Relaxed structures: PbSe

Films of PbSe with (110) faces were cut to different thicknesses. Each has the bulk's composition, and bare surfaces. The in-plane lattice was held at the bulk's, and all atoms relaxed.

The (110) surface of PbSe (Fm-3m), 6.6 Å film, relaxed in PBE (GPAW):
6
Lattice="4.3899 0 0 0 6.2082 0 0 0 17.3899" pbc="T T F"
Pb 2.195 0 6.646
Se 2.195 3.104 6.596
Se 0 0 8.695
Pb 0 3.104 8.695
Pb 2.195 0 10.744
Se 2.195 3.104 10.794

The (110) surface of PbSe (Fm-3m), 11.0 Å film, relaxed in PBE (GPAW):
10
Lattice="4.3899 0 0 0 6.2082 0 0 0 21.7798" pbc="T T F"
Se 2.195 3.104 6.568
Pb 2.195 0 6.663
Se 0 0 8.612
Pb 0 3.104 8.567
Pb 2.195 0 10.89
Se 2.195 3.104 10.89
Se 0 0 13.168
Pb 0 3.104 13.213
Pb 2.195 0 15.116
Se 2.195 3.104 15.212

The (110) surface of PbSe (Fm-3m), 15.4 Å film, relaxed in PBE (GPAW):
14
Lattice="4.3899 0 0 0 6.2082 0 0 0 26.1697" pbc="T T F"
Se 2.195 3.104 6.547
Pb 2.195 0 6.647
Pb 0 3.104 8.503
Se 0 0 8.563
Se 2.195 3.104 10.929
Pb 2.195 0 10.957
Se 0 0 13.085
Pb 0 3.104 13.085
Pb 2.195 0 15.213
Se 2.195 3.104 15.24
Se 0 0 17.606
Pb 0 3.104 17.667
Pb 2.195 0 19.523
Se 2.195 3.104 19.623

The (110) surface of PbSe (Fm-3m), 19.8 Å film, relaxed in PBE (GPAW):
18
Lattice="4.3899 0 0 0 6.2082 0 0 0 30.5596" pbc="T T F"
Se 2.195 3.104 6.529
Pb 2.195 0 6.627
Se 0 0 8.53
Pb 0 3.104 8.467
Se 2.195 3.104 10.945
Pb 2.195 0 10.982
Pb 0 3.104 13.031
Se 0 0 13.05
Pb 2.195 0 15.28
Se 2.195 3.104 15.28
Se 0 0 17.509
Pb 0 3.104 17.529
Pb 2.195 0 19.578
Se 2.195 3.104 19.615
Se 0 0 22.03
Pb 0 3.104 22.093
Pb 2.195 0 23.933
Se 2.195 3.104 24.031
